Relaxed structures: Ca2MgZn4Al3

One point defect at a time was put into Ca2MgZn4Al3: Zn vacancy (site 1 of 3); Zn vacancy (site 2 of 3). The perfect cell has 30 atoms. Its lattice was held, and the atoms relaxed.

A neutral Zn vacancy (site 1 of 3) in Ca2MgZn4Al3 (P-4m2), 30-atom cell, relaxed in r2SCAN:
{"group": "C222", "cell": {"a": 5.986, "b": 17.959, "c": 11.181}, "sites": [["Al", "2b", 0, 0.5, 0], ["Al", "4g", 0, 0.1661, 0], ["Al", "4k", 0.25, 0.25, 0.6339], ["Al", "8l", 0.1761, 0.4385, 0.4028], ["Ca", "4k", 0.25, 0.25, 0.2633], ["Ca", "8l", 0.2192, 0.0878, 0.74], ["Mg", "2a", 0, 0, 0], ["Mg", "4g", 0, 0.3368, 0], ["Zn", "2d", 0, 0, 0.5], ["Zn", "4h", 0, 0.1628, 0.5], ["Zn", "4h", 0, 0.3257, 0.5], ["Zn", "4k", 0.25, 0.25, 0.8575], ["Zn", "8l", 0.2313, 0.422, 0.1597]]}

A neutral Zn vacancy (site 1 of 3) in Ca2MgZn4Al3 (P-4m2), 30-atom cell, relaxed in PBEsol:
{"group": "C222", "cell": {"a": 5.935, "b": 17.804, "c": 11.163}, "sites": [["Al", "2b", 0, 0.5, 0], ["Al", "4g", 0, 0.1659, 0], ["Al", "4k", 0.25, 0.25, 0.6334], ["Al", "8l", 0.1757, 0.4383, 0.4003], ["Ca", "4k", 0.25, 0.25, 0.265], ["Ca", "8l", 0.2181, 0.0878, 0.7397], ["Mg", "2a", 0, 0, 0], ["Mg", "4g", 0, 0.3366, 0], ["Zn", "2d", 0, 0, 0.5], ["Zn", "4h", 0, 0.1613, 0.5], ["Zn", "4h", 0, 0.3259, 0.5], ["Zn", "4k", 0.25, 0.25, 0.8562], ["Zn", "8l", 0.2311, 0.4217, 0.1614]]}

A neutral Zn vacancy (site 2 of 3) in Ca2MgZn4Al3 (P-4m2), 30-atom cell, relaxed in r2SCAN:
{"group": "C222", "cell": {"a": 5.986, "b": 17.959, "c": 11.181}, "sites": [["Al", "2b", 0, 0.5, 0], ["Al", "4g", 0, 0.166, 0], ["Al", "4k", 0.25, 0.25, 0.6338], ["Al", "8l", 0.1784, 0.0624, 0.4021], ["Ca", "4k", 0.25, 0.25, 0.2633], ["Ca", "8l", 0.2244, 0.4138, 0.7408], ["Mg", "2a", 0, 0, 0], ["Mg", "4g", 0, 0.3366, 0], ["Zn", "2c", 0, 0.5, 0.5], ["Zn", "4h", 0, 0.1745, 0.5], ["Zn", "4h", 0, 0.3382, 0.5], ["Zn", "4k", 0.25, 0.25, 0.8568], ["Zn", "8l", 0.2353, 0.0812, 0.1581]]}

A neutral Zn vacancy (site 2 of 3) in Ca2MgZn4Al3 (P-4m2), 30-atom cell, relaxed in PBEsol:
{"group": "C222", "cell": {"a": 5.935, "b": 17.804, "c": 11.163}, "sites": [["Al", "2b", 0, 0.5, 0], ["Al", "4g", 0, 0.166, 0], ["Al", "4k", 0.25, 0.25, 0.6333], ["Al", "8l", 0.1775, 0.0623, 0.3997], ["Ca", "4k", 0.25, 0.25, 0.2651], ["Ca", "8l", 0.2225, 0.4137, 0.7403], ["Mg", "2a", 0, 0, 0], ["Mg", "4g", 0, 0.3366, 0], ["Zn", "2c", 0, 0.5, 0.5], ["Zn", "4h", 0, 0.1742, 0.5], ["Zn", "4h", 0, 0.3395, 0.5], ["Zn", "4k", 0.25, 0.25, 0.8556], ["Zn", "8l", 0.2345, 0.0814, 0.1602]]}
